Trigonal Au4Cd from first principles

This crystal was derived from Au4Ag (R-3m; itself made from Au by substitution) by replacing Ag by Cd.

Method
Structure relaxed by PBE in the program VASP. Relaxed separately: the machine-learned potential PET-MAD-S 1.6.

Computing times, on virtual CPUs of a shared server
Method | k-points | One run
PBE (VASP) | 15×15×15 | 3.7 min on 2 CPUs
r2SCAN (VASP) | 15×15×15 | 4.5 min on 6 CPUs
PET-MAD-S 1.6 | n/a | under 1 s on 1 CPU
One run is the wall time to compute the 5-atom cell from scratch, at fixed geometry with those k-points, plus any analysis of its bands, orbitals and charges, which differs between methods.

The density of states is a broadened average over interpolated bands, and can be 20% or more from the value at the Fermi level itself.

Structure
The crystal is trigonal (R-3m). Its primitive cell in fractional coordinates:
a, b, c = 2.989, 2.989, 12.077 Å; α, β, γ = 90°, 97.11°, 120°
Cd 0 0.5 0.5
Au 0.8016 0.9008 0.7025
Au 0.1984 0.0992 0.2975
Au 0.399 0.6995 0.0986
Au 0.601 0.3005 0.9014

Properties
Formation energy (eV/atom): PBE gives −0.028, PET-MAD-S 1.6 gives −0.038
Volume per atom (Å³): PBE gives 18.49, PET-MAD-S 1.6 gives 18.22
Bulk modulus (GPa): PET-MAD-S 1.6 gives 109
Density of states at E_F (states/eV per atom): PBE gives 0.30

It has no band gap in PBE.

Stability
At 0 K, PET-MAD-S 1.6 finds no imaginary vibration in a supercell of 80 atoms.